Relaxed structures: B4P2AsSb

Films of B4P2AsSb with (010) faces were cut to different thicknesses. Each has the bulk's composition, and bare surfaces. Indices refer to the conventional cell of the ordered crystal (Cm). The in-plane lattice was held at the bulk's, and all atoms relaxed.

B4P2AsSb (Cm), relaxed in HSE06 (VASP):
{"group": "Cm", "cell": {"a": 11.139, "b": 3.358, "c": 5.847, "beta": 99.9}, "sites": [["As", "2a", 0.0666, 0, 0.6954], ["B", "2a", 0.0147, 0.5, 0.4933], ["B", "2a", 0.2372, 0.5, 0.2167], ["B", "2a", 0.2542, 0, 0.7776], ["B", "2a", 0.4936, 0.5, 0.0102], ["P", "2a", 0.0602, 0.5, 0.181], ["P", "2a", 0.312, 0.5, 0.9428], ["Sb", "2a", 0.3115, 0, 0.4329]]}

The (010) surface of B4P2AsSb (Cm), 5.0 Å film, relaxed in HSE06 (VASP):
24
Lattice="5.8441 0.0036 0 -1.9105 10.9736 0 0 0 16.3577" pbc="T T F"
Sb 0.829 8.853 6.168
P -0.583 3.596 6.319
As 3.16 5.949 6.3
P 0.831 0.687 6.524
B 2.58 0.02 6.861
B -0.855 5.341 6.999
B 2.616 7.875 7.214
B 0.562 2.47 7.323
As 3.968 0.755 8.179
B 4.773 2.753 8.179
Sb 2.458 3.918 8.179
P 0.149 6.429 8.179
B 2.086 6.547 8.179
B -0.188 8.301 8.179
P 3.897 8.892 8.179
B 3.94 10.826 8.179
B 0.562 2.47 9.035
B 2.616 7.875 9.143
B -0.855 5.341 9.359
B 2.58 0.02 9.496
P 0.831 0.687 9.834
P -0.583 3.596 10.039
As 3.16 5.949 10.058
Sb 0.829 8.853 10.19

The (010) surface of B4P2AsSb (Cm), 5.0 Å film, relaxed in PBEsol (GPAW):
24
Lattice="5.8438 0.0002 0 -1.9168 10.9709 0 0 0 16.3577" pbc="T T F"
Sb 0.864 8.865 6.17
P -0.616 3.607 6.337
As 3.154 5.955 6.306
P 0.817 0.681 6.515
B 2.562 0.01 6.878
B -0.885 5.34 7.076
B 2.631 7.855 7.228
B 0.556 2.464 7.319
As 3.959 0.752 8.179
B 4.784 2.743 8.179
Sb 2.408 3.863 8.179
P 0.172 6.452 8.179
B 2.108 6.502 8.179
B -0.158 8.333 8.179
P 3.917 8.909 8.179
B 3.932 10.831 8.179
B 0.556 2.464 9.039
B 2.631 7.855 9.129
B -0.885 5.34 9.282
B 2.562 0.01 9.48
P 0.817 0.681 9.843
P -0.616 3.607 10.021
As 3.154 5.955 10.052
Sb 0.864 8.865 10.188

The (010) surface of B4P2AsSb (Cm), 6.7 Å film, relaxed in HSE06 (VASP):
32
Lattice="5.8441 0.0036 0 -1.9105 10.9736 0 0 0 18.0366" pbc="T T F"
Sb 0.968 8.896 6.11
P 4.907 3.462 6.397
As 3.051 6.191 6.366
P 0.91 0.669 6.493
B 0.683 2.553 6.789
B 2.671 0.024 6.871
B 2.912 8.124 6.932
B 4.829 5.306 6.959
B 4.145 2.822 8.133
B -0.053 8.17 8.098
As 4.005 0.778 8.172
Sb 2.041 3.507 8.162
B 1.969 5.718 8.165
P 0.088 6.231 8.198
P 4.033 8.951 8.235
B -1.815 10.932 8.198
P 1.043 0.744 9.839
P 4.988 3.464 9.802
B -0.86 5.445 9.838
B 2.924 0.231 9.872
B 0.902 2.683 9.938
As 3.05 6.265 9.864
B 3.19 8.308 9.904
Sb 1.086 8.994 9.874
B 3.867 2.637 11.105
B 3.874 10.793 11.077
B 1.716 5.511 11.166
B -0.272 8.04 11.248
P -0.045 6.156 11.544
P 3.952 8.948 11.64
As 4.007 0.704 11.671
Sb 1.924 3.409 11.927

The (010) surface of B4P2AsSb (Cm), 6.7 Å film, relaxed in PBEsol (GPAW):
32
Lattice="5.8438 0.0002 0 -1.9168 10.9709 0 0 0 18.0366" pbc="T T F"
Sb 0.956 8.882 6.136
P 4.908 3.465 6.385
As 3.048 6.187 6.364
P 0.914 0.668 6.506
B 0.681 2.553 6.786
B 2.671 0.012 6.873
B 2.901 8.119 6.941
B 4.829 5.305 6.958
B 4.142 2.825 8.118
Sb 2.04 3.509 8.144
B -0.062 8.167 8.119
As 4.009 0.775 8.164
B 1.967 5.718 8.165
P 0.086 6.23 8.199
P 4.022 8.946 8.242
B -1.821 10.923 8.201
P 1.045 0.744 9.837
P 4.981 3.461 9.795
B -0.862 5.438 9.835
B 2.926 0.233 9.872
B 0.897 2.682 9.917
As 3.051 6.26 9.873
B 3.184 8.311 9.919
Sb 1.082 8.994 9.893
B 3.859 2.634 11.096
B 3.871 10.79 11.079
B 1.713 5.497 11.163
B -0.277 8.039 11.251
P -0.045 6.153 11.531
As 4.007 0.701 11.672
P 3.95 8.951 11.652
Sb 1.915 3.397 11.901

The (010) surface of B4P2AsSb (Cm), 6.7 Å film, relaxed in r2SCAN (VASP):
32
Lattice="5.8696 0.0007 0 -1.9243 11.0123 0 0 0 18.0366" pbc="T T F"
Sb 0.972 8.927 6.095
P 4.933 3.473 6.406
As 3.068 6.213 6.36
P 0.92 0.676 6.497
B 0.685 2.56 6.774
B 2.683 0.026 6.855
B 4.851 5.325 6.95
B 2.928 8.153 6.916
B 4.158 2.826 8.133
Sb 2.046 3.517 8.15
B -0.064 8.196 8.098
As 4.016 0.775 8.164
B 1.969 5.736 8.16
P 0.083 6.252 8.187
P 4.042 8.976 8.225
B -1.833 10.965 8.192
P 1.045 0.746 9.849
P 5.004 3.47 9.812
B -0.871 5.459 9.845
B 2.932 0.23 9.877
B 0.898 2.689 9.939
As 3.054 6.281 9.873
B 3.196 8.332 9.903
Sb 1.084 9.023 9.887
B 3.89 2.647 11.121
B 3.889 10.831 11.087
B 1.721 5.532 11.182
B -0.277 8.066 11.262
P -0.043 6.183 11.54
P 3.971 8.98 11.631
As 4.03 0.707 11.677
Sb 1.934 3.421 11.941

The (010) surface of B4P2AsSb (Cm), 8.4 Å film, relaxed in HSE06 (VASP):
40
Lattice="5.8441 0.0036 0 -1.9105 10.9736 0 0 0 19.7154" pbc="T T F"
Sb 0.958 8.896 6.085
P 4.872 3.435 6.443
As 3.056 6.181 6.36
P 0.881 0.65 6.496
B 0.659 2.527 6.782
B 2.645 0.017 6.87
B 2.897 8.116 6.909
B 4.821 5.287 6.977
Sb 2.03 3.503 8.115
B -0.058 8.169 8.078
As 3.977 0.768 8.186
B 4.121 2.823 8.204
B 1.986 5.714 8.172
P 0.101 6.232 8.196
P 4.018 8.948 8.207
B -1.838 10.924 8.216
B 2.864 0.184 9.858
P 0.961 0.694 9.858
B 0.879 2.647 9.858
P 4.986 3.47 9.858
B -0.814 5.475 9.858
As 3.053 6.259 9.858
B 3.179 8.3 9.858
Sb 1.037 8.937 9.858
As 3.977 0.768 11.53
B 4.121 2.823 11.511
B 1.986 5.714 11.543
P 0.101 6.232 11.519
P 4.018 8.948 11.508
B -1.838 10.924 11.499
Sb 2.03 3.503 11.601
B -0.058 8.169 11.638
B 4.821 5.287 12.738
B 2.645 0.017 12.845
B 2.897 8.116 12.806
B 0.659 2.527 12.934
P 0.881 0.65 13.219
P 4.872 3.435 13.272
As 3.056 6.181 13.356
Sb 0.958 8.896 13.63

The (010) surface of B4P2AsSb (Cm), 8.4 Å film, relaxed in PBEsol (GPAW):
40
Lattice="5.8438 0.0002 0 -1.9168 10.9709 0 0 0 19.7154" pbc="T T F"
Sb 0.949 8.887 6.095
P 4.871 3.434 6.435
As 3.05 6.171 6.351
P 0.88 0.646 6.5
B 0.655 2.523 6.788
B 2.643 0.006 6.87
B 2.882 8.108 6.911
B 4.816 5.282 6.978
Sb 2.03 3.503 8.107
B -0.064 8.17 8.084
As 3.979 0.765 8.179
B 4.124 2.828 8.202
B 1.984 5.713 8.172
P 0.099 6.232 8.193
P 4.009 8.944 8.202
B -1.843 10.919 8.218
B 2.865 0.182 9.858
P 0.963 0.692 9.858
B 0.883 2.647 9.858
P 4.989 3.473 9.858
B -0.812 5.476 9.858
As 3.053 6.254 9.858
B 3.17 8.299 9.858
Sb 1.031 8.934 9.858
As 3.979 0.765 11.537
B 4.124 2.828 11.513
B 1.984 5.713 11.544
P 0.099 6.232 11.522
P 4.009 8.944 11.513
B -1.843 10.919 11.497
Sb 2.03 3.503 11.608
B -0.064 8.17 11.631
B 4.816 5.282 12.737
B 2.643 0.006 12.846
B 2.882 8.108 12.805
B 0.655 2.523 12.927
P 0.88 0.646 13.215
P 4.871 3.434 13.28
As 3.05 6.171 13.365
Sb 0.949 8.887 13.62

The (010) surface of B4P2AsSb (Cm), 8.4 Å film, relaxed in r2SCAN (VASP):
40
Lattice="5.8696 0.0007 0 -1.9243 11.0123 0 0 0 19.7154" pbc="T T F"
Sb 0.962 8.927 6.066
P 4.899 3.447 6.442
As 3.072 6.204 6.351
P 0.888 0.656 6.492
B 0.66 2.534 6.765
B 2.655 0.019 6.851
B 2.911 8.145 6.894
B 4.843 5.304 6.964
Sb 2.036 3.512 8.101
B -0.067 8.196 8.073
As 3.988 0.766 8.174
B 4.137 2.83 8.199
B 1.988 5.733 8.167
P 0.097 6.253 8.184
P 4.028 8.974 8.197
B -1.855 10.959 8.209
B 2.872 0.185 9.858
P 0.963 0.695 9.858
B 0.878 2.653 9.858
P 5.007 3.477 9.858
B -0.82 5.492 9.858
As 3.061 6.278 9.858
B 3.19 8.326 9.858
Sb 1.036 8.967 9.858
As 3.988 0.766 11.541
B 4.137 2.83 11.517
B 1.988 5.733 11.549
P 0.097 6.253 11.531
P 4.028 8.974 11.518
B -1.855 10.959 11.506
Sb 2.036 3.512 11.614
B -0.067 8.196 11.643
B 4.843 5.304 12.751
B 2.911 8.145 12.822
B 2.655 0.019 12.865
B 0.66 2.534 12.95
P 0.888 0.656 13.223
P 4.899 3.447 13.274
As 3.072 6.204 13.364
Sb 0.962 8.927 13.649
